Relaxed structures from a DFT study of Te on C's site in C (Fd-3m)

They can include metastable forms and reference structures, such as a clean host or a free molecule. Learned potentials proposed many of the starting structures, and made any amorphous part.

A periodic cell (C127Te, charge -2), relaxed in r2SCAN:
128
Lattice="7.1195 -7.1195 0 7.1195 0 7.1195 0 -7.1195 7.1195" pbc="T T T"
C 4.923 -3.976 1.348
C 3.175 -2.262 1.321
C 6.602 -5.662 1.46
C 1.501 -0.592 1.451
C 4.038 -4.909 2.22
C 2.264 -3.142 2.219
C 7.616 -8.514 2.256
C 5.786 -6.66 2.263
C 6.717 -7.574 3.116
C 4.918 -5.799 3.135
C 8.501 -5.81 3.115
C 3.151 -4.037 3.103
C 6.727 -4.013 3.127
C 1.368 -2.262 3.125
C 4.932 -2.3 3.063
C 3.161 -0.469 3.115
C 7.611 -10.242 3.999
C 5.827 -8.465 4
C 9.375 -8.49 4.001
C 4.046 -6.685 4
C 7.609 -6.694 4.004
C 2.268 -4.908 3.993
C 5.825 -4.909 4.009
C 4.032 -3.162 3.989
C 4.791 -0.695 4.753
C 6.721 -9.349 4.891
C 4.939 -7.578 4.891
C 8.502 -7.583 4.892
C 3.183 -5.8 4.872
C 6.721 -5.802 4.894
C 10.3 -5.819 4.904
C 1.398 -3.975 4.876
C 4.941 -4.024 4.895
C 8.508 -4.037 4.889
C 3.108 -2.301 4.885
C 6.728 -2.27 4.872
C 7.68 -11.916 5.745
C 11.079 -8.57 5.742
C 2.311 -6.662 5.741
C 5.717 -0.394 5.675
C 9.378 -10.257 5.775
C 5.832 -10.23 5.785
C 4.048 -8.465 5.78
C 7.61 -8.465 5.783
C 5.829 -6.69 5.783
C 9.395 -6.697 5.781
C 4.055 -4.91 5.78
C 7.612 -4.918 5.784
C 5.828 -3.144 5.784
C 10.291 -7.591 6.647
C 1.504 -5.67 6.556
C 8.521 -2.269 6.643
C 6.737 -11.087 6.688
C 8.504 -9.352 6.673
C 4.94 -9.35 6.673
C 3.167 -7.575 6.67
C 6.721 -7.579 6.674
C 4.942 -5.803 6.674
C 8.504 -5.806 6.67
C 12.053 -5.646 6.727
C 3.169 -4.018 6.68
C 6.717 -4.03 6.67
C 10.276 -4.013 6.663
C 4.911 -2.279 6.676
Te 7.286 -14.142 7.247
C 11.191 -6.684 7.533
C 9.408 -12.015 7.557
C 5.789 -11.918 7.631
C 11.162 -10.273 7.564
C 4.046 -10.244 7.564
C 7.615 -10.227 7.572
C 2.308 -8.516 7.571
C 5.829 -8.465 7.566
C 9.395 -8.465 7.559
C 12.861 -8.496 7.602
C 4.051 -6.694 7.565
C 7.61 -6.691 7.565
C 5.829 -4.918 7.566
C 9.388 -4.912 7.558
C 7.599 -3.135 7.552
C 10.279 -5.8 8.443
C 8.493 -4.025 8.445
C 8.499 -11.137 8.453
C 6.72 -9.351 8.46
C 10.277 -9.364 8.451
C 4.939 -7.583 8.456
C 8.499 -7.581 8.454
C 12.031 -7.58 8.462
C 3.162 -5.811 8.456
C 6.718 -5.807 8.457
C 4.935 -4.037 8.46
C 6.693 -2.268 8.464
C 5.82 -10.258 9.335
C 9.388 -10.252 9.342
C 12.944 -10.262 9.347
C 4.047 -8.49 9.331
C 11.152 -8.461 9.343
C 9.384 -6.686 9.339
C 7.604 -4.912 9.341
C 9.401 -13.833 9.356
C 7.601 -12.01 9.367
C 11.171 -12.047 9.355
C 7.603 -8.465 9.353
C 5.826 -6.697 9.353
C 10.282 -11.146 10.235
C 8.499 -9.364 10.231
C 12.055 -9.355 10.228
C 6.693 -7.589 10.249
C 10.277 -7.582 10.228
C 8.491 -5.802 10.233
C 6.711 -4.01 10.226
C 4.951 -5.819 10.255
C 5.785 -8.567 11.041
C 11.161 -13.855 11.12
C 9.4 -12.046 11.126
C 12.956 -11.994 11.117
C 7.611 -10.27 11.122
C 11.168 -10.241 11.12
C 9.392 -8.462 11.105
C 7.582 -6.683 11.148
C 12.058 -11.116 12.01
C 10.279 -9.356 12.006
C 8.517 -7.582 11.985
C 6.781 -5.644 12.01
C 7.662 -8.496 12.823
C 11.163 -11.994 12.911
C 9.396 -10.266 12.898
C 13.104 -13.379 13.051

A periodic cell (C279Te, charge +2), relaxed in r2SCAN:
280
Lattice="0 -7.1195 10.6792 -7.1195 -10.6792 0 10.6792 0 -7.1195" pbc="T T T"
Te 4.008 -10.232 -6.675
C 9.279 -1.402 -6.687
C 4.894 -7.537 -5.784
C 6.678 -5.777 -5.785
C 8.451 -4.012 -5.784
C 8.429 -0.446 -5.785
C 2.922 -9.152 -5.593
C 5.789 -6.664 -4.889
C 7.565 -4.895 -4.891
C 5.782 -3.117 -4.893
C 9.34 -3.125 -4.889
C 7.555 -1.341 -4.89
C 2.159 -10.222 -4.829
C 3.991 -8.387 -4.83
C 3.114 -11.124 -3.979
C 1.29 -9.337 -3.96
C 4.893 -9.341 -3.98
C 6.675 -7.562 -4.002
C 3.107 -7.519 -3.962
C 4.893 -5.775 -4
C 6.674 -4.003 -4.004
C 4.894 -2.227 -4.005
C 8.453 -2.226 -4.003
C 6.668 -0.445 -4.001
C 2.219 -12.019 -3.105
C 0.423 -10.234 -3.092
C 4.003 -10.231 -3.097
C 2.215 -8.444 -3.092
C 5.787 -8.448 -3.106
C 0.443 -6.67 -3.112
C 4.002 -6.652 -3.094
C 7.565 -6.673 -3.114
C 2.226 -4.892 -3.112
C 5.786 -4.892 -3.113
C 4.006 -3.116 -3.115
C 7.564 -3.116 -3.114
C 5.785 -1.339 -3.115
C 3.115 -12.908 -2.218
C -2.217 -11.124 -2.228
C 1.329 -11.123 -2.216
C 4.897 -11.123 -2.216
C -0.454 -9.341 -2.213
C 3.109 -9.339 -2.212
C 1.329 -7.557 -2.213
C 4.89 -7.557 -2.219
C -0.444 -5.783 -2.225
C 3.114 -5.773 -2.213
C 6.673 -5.784 -2.225
C 1.336 -4.01 -2.227
C 4.895 -4.004 -2.223
C 8.453 -4.005 -2.226
C 3.118 -2.227 -2.225
C 6.676 -2.226 -2.224
C 2.221 -13.794 -1.335
C 0.444 -12.016 -1.332
C 4.004 -12.009 -1.335
C -1.334 -10.233 -1.33
C 2.22 -10.233 -1.328
C 5.785 -10.232 -1.331
C 0.441 -8.451 -1.327
C 4.002 -8.451 -1.33
C 7.561 -8.454 -1.338
C -3.092 -8.445 -1.342
C -1.329 -6.67 -1.334
C 2.224 -6.67 -1.328
C 5.779 -6.674 -1.337
C 0.448 -4.898 -1.335
C 4.006 -4.892 -1.33
C 7.563 -4.894 -1.338
C 2.232 -3.124 -1.337
C 5.788 -3.117 -1.336
C 4.016 -1.34 -1.339
C 3.115 -14.681 -0.452
C 4.896 -12.893 -0.456
C 6.662 -7.565 -0.456
C -3.961 -7.519 -0.451
C 8.449 -5.786 -0.455
C 1.333 -12.904 -0.444
C -3.977 -11.124 -0.444
C -0.443 -11.123 -0.442
C 3.112 -11.122 -0.444
C -2.215 -9.34 -0.443
C 1.332 -9.341 -0.441
C 4.89 -9.343 -0.444
C -0.443 -7.56 -0.441
C 3.113 -7.562 -0.441
C -2.214 -5.774 -0.446
C 1.336 -5.785 -0.441
C 4.894 -5.785 -0.444
C -0.444 -4.013 -0.447
C 3.122 -4.01 -0.44
C 6.675 -4.007 -0.446
C 1.338 -2.25 -0.444
C 4.904 -2.23 -0.443
C 0.444 -13.794 0.444
C 4.005 -13.772 0.423
C -1.329 -12.015 0.445
C 2.221 -12.01 0.444
C 5.784 -12.008 0.44
C -3.097 -10.233 0.448
C 0.445 -10.232 0.447
C 4.001 -10.233 0.444
C 2.224 -8.453 0.447
C 5.778 -8.456 0.441
C -4.83 -8.388 0.433
C -1.329 -8.45 0.448
C -3.093 -6.652 0.445
C 0.447 -6.673 0.449
C 4.004 -6.675 0.446
C 7.544 -6.678 0.422
C -1.33 -4.895 0.446
C 2.229 -4.9 0.448
C 5.787 -4.9 0.444
C 9.339 -4.891 0.434
C 0.448 -3.132 0.447
C 4.028 -3.136 0.448
C 2.292 -1.399 0.459
C 1.333 -14.684 1.332
C -3.959 -12.947 1.343
C -0.443 -12.905 1.336
C 3.113 -12.895 1.328
C -2.212 -11.126 1.34
C 1.333 -11.121 1.335
C 4.891 -11.122 1.33
C 6.663 -9.351 1.328
C -3.979 -9.342 1.338
C -0.442 -9.341 1.337
C 3.113 -9.343 1.334
C -2.216 -7.558 1.337
C 1.336 -7.564 1.337
C 4.891 -7.567 1.333
C 8.411 -7.573 1.289
C -0.443 -5.786 1.338
C 3.117 -5.788 1.337
C 6.669 -5.789 1.328
C 10.234 -5.785 1.308
C 1.34 -4.017 1.341
C 4.906 -4.017 1.336
C -0.444 -2.25 1.336
C -5.593 -11.314 1.526
C 4.017 -15.509 2.159
C -1.331 -13.797 2.224
C 2.219 -13.784 2.218
C -3.092 -12.022 2.234
C 0.444 -12.01 2.223
C 4.002 -12.009 2.22
C -1.328 -10.232 2.228
C 2.224 -10.232 2.223
C 5.777 -10.238 2.221
C 0.448 -8.453 2.226
C 4.003 -8.456 2.224
C 7.542 -8.465 2.215
C -3.104 -8.448 2.231
C -1.331 -6.673 2.229
C 2.226 -6.677 2.226
C 5.78 -6.677 2.221
C 9.28 -6.689 2.158
C 0.447 -4.901 2.23
C 4.009 -4.902 2.226
C 7.556 -4.893 2.218
C 2.235 -3.138 2.235
C -6.661 -12.079 2.291
C -4.83 -10.246 2.291
C 1.31 -16.465 3.112
C -0.45 -14.682 3.113
C 3.112 -14.659 3.113
C -2.214 -12.908 3.12
C 1.329 -12.895 3.114
C 4.893 -12.894 3.11
C -0.443 -11.123 3.116
C 3.112 -11.121 3.112
C 6.663 -11.133 3.112
C 8.41 -9.389 3.108
C -2.216 -9.343 3.121
C 1.336 -9.344 3.114
C 4.891 -9.347 3.112
C -0.441 -7.564 3.117
C 3.116 -7.566 3.114
C 6.662 -7.57 3.11
C -2.225 -5.786 3.117
C 1.338 -5.788 3.117
C 4.894 -5.789 3.114
C -0.444 -4.014 3.121
C 3.122 -4.016 3.121
C -5.778 -12.948 3.16
C -3.96 -11.129 3.159
C -1.338 -15.574 4.002
C 2.158 -15.51 4.016
C -3.11 -13.797 4.006
C 0.424 -13.774 4.003
C 4.002 -13.777 4.003
C -4.885 -12.021 4.026
C -1.334 -12.01 4.009
C 2.222 -12.008 4.002
C 5.78 -12.014 4.004
C 7.542 -10.257 4.004
C -3.094 -10.233 4.026
C 0.447 -10.233 4.003
C 4.003 -10.235 4.002
C -1.331 -8.452 4.006
C 2.227 -8.456 4.002
C 5.778 -8.459 4.003
C 0.448 -6.676 4.005
C 4.006 -6.679 4.003
C 7.548 -6.676 4.002
C -1.336 -4.898 4.006
C 2.228 -4.902 4.009
C 0.446 -3.137 4.027
C -0.454 -16.462 4.894
C -2.223 -14.684 4.894
C 1.291 -14.64 4.899
C -3.997 -12.908 4.902
C -0.453 -12.895 4.893
C 3.11 -12.891 4.897
C -2.216 -11.122 4.903
C 1.333 -11.123 4.893
C 4.892 -11.122 4.894
C 6.666 -9.35 4.894
C -4.003 -9.343 4.9
C -0.443 -9.346 4.893
C 3.115 -9.346 4.891
C -2.226 -7.565 4.893
C 1.338 -7.567 4.892
C 4.894 -7.568 4.893
C -0.444 -5.787 4.893
C 3.119 -5.788 4.893
C 1.338 -4.016 4.904
C -3.11 -15.575 5.779
C 0.424 -15.565 5.792
C -4.891 -13.794 5.784
C -1.339 -13.79 5.784
C 2.216 -13.771 5.792
C -3.111 -12.014 5.788
C 0.441 -12.014 5.78
C 4.005 -12.008 5.786
C -1.33 -10.238 5.784
C 2.227 -10.236 5.781
C 0.448 -8.457 5.778
C 4.006 -8.459 5.781
C -1.336 -6.675 5.778
C 2.23 -6.678 5.779
C 5.785 -6.676 5.78
C 0.446 -4.899 5.784
C -2.214 -16.463 6.664
C -3.997 -14.68 6.666
C -0.453 -14.677 6.679
C -2.225 -12.904 6.675
C 1.33 -12.894 6.679
C -4.005 -11.123 6.673
C -0.443 -11.133 6.666
C 3.114 -11.122 6.675
C 1.336 -9.35 6.666
C -2.229 -9.349 6.664
C -0.447 -7.569 6.661
C 3.122 -7.566 6.666
C 1.339 -5.786 6.665
C -3.092 -17.354 7.543
C -4.884 -15.567 7.542
C 0.447 -10.256 7.544
C -1.342 -8.464 7.542
C 0.447 -6.678 7.547
C -1.334 -15.571 7.565
C -3.112 -13.792 7.562
C -1.334 -12.018 7.561
C -3.117 -10.236 7.56
C 2.232 -8.461 7.554
C -3.96 -16.458 8.411
C -5.779 -14.641 8.409
C -4.001 -12.895 8.447
C -2.229 -11.132 8.447
C -0.449 -9.388 8.41
C 1.337 -7.567 8.429
C -2.216 -14.676 8.451
C -4.828 -17.342 9.28
C -4.888 -13.772 9.335
C -3.115 -12.014 9.341
C -1.341 -10.256 9.335
C 0.434 -8.521 9.28
C -5.594 -16.273 10.044
C -0.636 -7.757 10.042

A periodic cell (C279Te), relaxed in r2SCAN:
280
Lattice="0 -7.1195 10.6792 -7.1195 -10.6792 0 10.6792 0 -7.1195" pbc="T T T"
C 9.286 -1.393 -6.736
Te 3.859 -10.368 -6.532
C 4.884 -7.534 -5.774
C 6.674 -5.776 -5.784
C 8.453 -4.004 -5.789
C 8.452 -0.428 -5.801
C 2.895 -9.013 -5.566
C 5.784 -6.66 -4.89
C 7.566 -4.89 -4.896
C 5.784 -3.111 -4.897
C 9.35 -3.112 -4.901
C 7.566 -1.329 -4.901
C 2.163 -10.169 -4.834
C 3.972 -8.348 -4.824
C 3.128 -11.106 -4.003
C 1.279 -9.311 -3.951
C 4.893 -9.34 -3.991
C 6.672 -7.56 -4.006
C 4.892 -5.768 -3.997
C 6.677 -3.997 -4.008
C 4.896 -2.223 -4.006
C 8.462 -2.216 -4.014
C 6.674 -0.44 -4.004
C 3.106 -7.494 -3.945
C 2.229 -12.007 -3.118
C 0.422 -10.222 -3.092
C 4.007 -10.226 -3.108
C 2.208 -8.428 -3.086
C 5.781 -8.449 -3.114
C 0.438 -6.665 -3.108
C 7.562 -6.672 -3.119
C 3.998 -6.635 -3.083
C 2.223 -4.884 -3.106
C 5.786 -4.884 -3.116
C 4.007 -3.11 -3.114
C 7.57 -3.108 -3.121
C 5.788 -1.334 -3.117
C 3.118 -12.903 -2.226
C -2.219 -11.125 -2.226
C 1.333 -11.118 -2.224
C 4.898 -11.124 -2.222
C -0.459 -9.34 -2.209
C 3.109 -9.333 -2.219
C 4.886 -7.554 -2.223
C 1.326 -7.55 -2.207
C -0.449 -5.783 -2.222
C 3.114 -5.762 -2.205
C 6.671 -5.78 -2.231
C 1.334 -4.006 -2.227
C 4.897 -3.998 -2.223
C 8.456 -4.001 -2.232
C 3.117 -2.224 -2.224
C 6.68 -2.222 -2.229
C 2.225 -13.791 -1.34
C 0.448 -12.012 -1.336
C 4.004 -12.011 -1.337
C -1.338 -10.232 -1.327
C 2.222 -10.229 -1.334
C 5.782 -10.233 -1.335
C -3.112 -8.454 -1.331
C 7.556 -8.455 -1.346
C 0.438 -8.447 -1.325
C 3.998 -8.449 -1.335
C -1.337 -6.672 -1.331
C 2.221 -6.662 -1.323
C 5.776 -6.672 -1.344
C 0.444 -4.895 -1.334
C 4.006 -4.886 -1.327
C 7.564 -4.892 -1.345
C 2.229 -3.118 -1.334
C 5.793 -3.114 -1.337
C 4.017 -1.34 -1.336
C 3.112 -14.682 -0.453
C 6.655 -7.564 -0.467
C 8.446 -5.786 -0.461
C -0.447 -4.01 -0.451
C 1.336 -12.903 -0.448
C 4.892 -12.901 -0.45
C -3.979 -11.134 -0.438
C -0.443 -11.123 -0.443
C 3.111 -11.121 -0.448
C -2.222 -9.344 -0.439
C 1.332 -9.339 -0.442
C 4.886 -9.343 -0.45
C -0.448 -7.56 -0.439
C 3.112 -7.559 -0.442
C -3.99 -7.544 -0.437
C -2.224 -5.78 -0.444
C 1.335 -5.78 -0.438
C 4.894 -5.784 -0.446
C 3.124 -4.007 -0.438
C 6.68 -4.006 -0.449
C 1.34 -2.242 -0.445
C 4.909 -2.232 -0.444
C 0.448 -13.795 0.442
C 4.001 -13.784 0.433
C -1.325 -12.017 0.447
C 2.222 -12.01 0.441
C 5.779 -12.014 0.443
C 0.445 -10.231 0.445
C 3.999 -10.233 0.441
C -1.334 -8.451 0.45
C 2.223 -8.451 0.446
C 5.772 -8.457 0.433
C -4.87 -8.425 0.449
C -3.107 -6.662 0.447
C 0.445 -6.671 0.449
C 4.004 -6.674 0.445
C 7.533 -6.68 0.407
C -1.334 -4.893 0.443
C 5.793 -4.903 0.442
C 9.339 -4.894 0.432
C 0.452 -3.124 0.441
C -3.1 -10.237 0.452
C 2.229 -4.896 0.45
C 4.042 -3.146 0.451
C 2.326 -1.405 0.472
C 1.335 -14.684 1.332
C -3.938 -12.964 1.341
C -0.439 -12.907 1.335
C 3.109 -12.897 1.33
C -2.21 -11.131 1.343
C 1.334 -11.12 1.332
C 4.886 -11.124 1.331
C 6.657 -9.351 1.321
C -3.981 -9.349 1.346
C -0.443 -9.342 1.337
C 3.112 -9.342 1.333
C -2.221 -7.559 1.338
C 1.335 -7.562 1.336
C 4.891 -7.566 1.33
C 8.396 -7.572 1.268
C -0.444 -5.782 1.336
C 3.118 -5.788 1.337
C 6.673 -5.791 1.325
C 10.223 -5.793 1.306
C 1.343 -4.011 1.339
C 4.916 -4.024 1.335
C -0.43 -2.229 1.32
C -5.469 -11.334 1.539
C 9.277 -6.707 2.12
C 3.999 -15.546 2.196
C -1.325 -13.802 2.225
C 2.217 -13.783 2.221
C -3.078 -12.033 2.243
C 0.445 -12.009 2.222
C 3.998 -12.011 2.222
C -1.328 -10.233 2.228
C 2.223 -10.231 2.222
C 5.774 -10.239 2.218
C 0.446 -8.452 2.225
C 4.003 -8.455 2.222
C 7.537 -8.47 2.2
C -3.107 -8.45 2.23
C -1.333 -6.671 2.226
C 2.227 -6.676 2.226
C 5.784 -6.679 2.219
C 0.448 -4.896 2.226
C 4.015 -4.907 2.227
C 7.563 -4.896 2.221
C 2.249 -3.143 2.24
C -6.616 -12.072 2.282
C -4.797 -10.262 2.293
C 1.32 -16.463 3.112
C -0.447 -14.682 3.114
C 3.102 -14.656 3.121
C -2.206 -12.914 3.123
C 1.325 -12.892 3.114
C 4.886 -12.898 3.115
C -0.443 -11.121 3.115
C 3.111 -11.12 3.113
C 6.658 -11.136 3.111
C 8.402 -9.397 3.084
C -2.216 -9.344 3.121
C 1.335 -9.342 3.113
C 4.891 -9.345 3.11
C -0.443 -7.562 3.114
C 3.115 -7.566 3.113
C 6.668 -7.569 3.105
C -2.225 -5.782 3.113
C 1.337 -5.787 3.116
C 4.899 -5.791 3.114
C -0.441 -4.006 3.115
C 3.127 -4.022 3.122
C -5.756 -12.958 3.166
C -3.944 -11.129 3.172
C -1.335 -15.575 4.004
C 2.153 -15.47 4.034
C -3.107 -13.801 4.01
C 0.411 -13.76 4.006
C 3.996 -13.776 4.008
C -4.875 -12.027 4.031
C -1.334 -12.009 4.011
C 2.219 -12.005 4.004
C 5.775 -12.015 4.003
C 7.541 -10.256 3.993
C -3.086 -10.236 4.034
C 0.445 -10.232 4.002
C 4.003 -10.232 4.002
C -1.332 -8.453 4.003
C 2.226 -8.454 4.002
C 5.783 -8.456 4
C 0.446 -6.675 4.003
C 4.007 -6.679 4.004
C 7.556 -6.67 3.997
C -1.334 -4.894 4.001
C 2.23 -4.905 4.01
C 0.455 -3.137 4.025
C -0.45 -16.458 4.896
C -2.225 -14.686 4.897
C 1.274 -14.618 4.9
C -3.996 -12.911 4.908
C -0.462 -12.889 4.894
C 3.105 -12.885 4.902
C -2.214 -11.123 4.908
C 1.332 -11.12 4.892
C 4.891 -11.12 4.894
C -4.006 -9.343 4.895
C -0.445 -9.345 4.89
C 3.115 -9.344 4.891
C 6.672 -9.345 4.889
C -2.229 -7.564 4.887
C 1.335 -7.567 4.891
C 4.896 -7.566 4.892
C -0.446 -5.786 4.89
C 3.117 -5.791 4.895
C 1.337 -4.02 4.906
C -3.114 -15.578 5.785
C 0.416 -15.55 5.799
C -4.893 -13.8 5.79
C -1.346 -13.788 5.788
C 2.204 -13.753 5.803
C -3.112 -12.017 5.793
C 0.437 -12.011 5.78
C 4.001 -12.002 5.788
C -1.333 -10.24 5.782
C 2.226 -10.233 5.78
C 0.445 -8.459 5.776
C 4.007 -8.456 5.781
C -1.339 -6.677 5.773
C 2.226 -6.679 5.781
C 5.785 -6.673 5.782
C 0.445 -4.903 5.786
C -2.222 -16.465 6.672
C -4.006 -14.688 6.676
C -0.462 -14.671 6.683
C -2.231 -12.908 6.677
C 1.323 -12.882 6.684
C -4.01 -11.126 6.673
C -0.446 -11.137 6.661
C 3.113 -11.116 6.678
C -2.236 -9.354 6.653
C 1.334 -9.352 6.663
C -0.453 -7.573 6.657
C 3.118 -7.568 6.668
C 1.333 -5.791 6.669
C 0.442 -10.266 7.532
C -1.353 -8.475 7.526
C 0.441 -6.682 7.547
C -3.105 -17.356 7.555
C -4.896 -15.577 7.559
C -1.342 -15.57 7.571
C -3.12 -13.797 7.568
C -1.34 -12.023 7.559
C -3.123 -10.24 7.555
C 2.228 -8.46 7.554
C -3.987 -16.471 8.437
C -5.794 -14.666 8.434
C -2.234 -11.139 8.443
C -0.451 -9.405 8.389
C 1.328 -7.576 8.427
C -2.229 -14.682 8.459
C -4.011 -12.905 8.453
C 0.417 -8.524 9.242
C -4.868 -17.358 9.318
C -4.9 -13.788 9.344
C -3.123 -12.02 9.341
C -1.349 -10.263 9.321
C -0.652 -7.778 9.911
C -5.683 -16.358 10.13
